Tetragonal Dy3V2B2C3 from first principles

The starting structure is that of Ce3Ni2B2N3 (I4/mmm), with Ce replaced by Dy, Ni replaced by V, and N replaced by C.

VASP relaxed the atoms and the lattice in PBE, with PBE PAW potentials (B, C, V_pv, Dy_3), a 520 eV cutoff, Gaussian smearing of 0.1 eV and 7×7×7 k-points along the computed cell's own vectors. The spins are collinear and spin–orbit coupling is left out, so no moment has an orbital part. An atom's moment is the part within a sphere round it, so the atoms' moments needn't add up to the cell's. In a test, such moments on V to Ni lay typically 0.2 to 0.4 μB from measured ordered moments. In a test, a search of spin orders like the one below ended with antiparallel spins for three in four known antiferromagnets, and with parallel ones for seven in eight ferromagnets.

Computing times, on virtual CPUs of a shared Intel Xeon server
Method | k-points | Work | Runs | Total CPU time
PBE (VASP) | 7×7×7 | 1 cell of 10 atoms, relaxed | 8 | 87 min
A total includes any relaxation, mostly from another method's geometry, and further runs for band edges, spin states, other properties or references, whose cells and meshes can differ.

The 4f electrons of Dy are frozen in the core, as in Dy³⁺, so no computed moment includes theirs. By Hund's rules the free ion has 10 μB, from spin and orbit together, and a crystal's field can lower that. The PBE formation energy is against the pure elements, each relaxed by the same method, and has no fitted corrections. In a test on known compounds, such values lay typically 0.05 eV per atom from measured enthalpies, and over 0.18 in one case of ten. It doesn't show whether the crystal is stable against other compounds.

The crystal is tetragonal (I4/mmm). Its 10-atom cell in extended XYZ format, in Å:
10
Lattice="0 -3.5649 0 -3.5649 0 0 1.7825 -1.7825 -11.007" pbc="T T T"
B 0 -3.565 -3.926
B -1.782 -1.782 -7.081
C 0 -3.565 -2.468
C -1.782 -1.782 0
C -1.782 -1.782 -8.539
V -1.782 -3.565 -5.504
V 0 -1.782 -5.504
Dy 0 -3.565 -8.448
Dy -1.782 -1.782 -2.559
Dy 0 0 0

Spin moments in μB, without the 4f electrons of Dy, in the same order of atoms:
PBE: 0.00 0.00 0.00 0.00 0.00 1.09 −1.09 0.00 0.00 0.00

Net spin moment of the 10-atom cell, without the 4f electrons of Dy: PBE gives 0.00 μB
Formation energy: PBE gives −0.251 eV/atom
Volume: PBE gives 13.99 Å³ per atom

In PBE the state given has antiparallel spins that cancel, and no gap or one of under 0.1 eV. Its spins started with sizes of 2.5 μB on V. The crystal was first relaxed from a start with parallel spins, and two other patterns of signs were then tried at that geometry. The lower lay 32 meV per atom of V below the first state, so it was relaxed in its turn and is the one given. The first had parallel spins, with a net moment of 1.82 μB for this cell. An order that wasn't tried may lie lower. The relaxation kept the symmetry of the atoms and their starting spins. Any distortions of under 0.02 Å were then averaged out.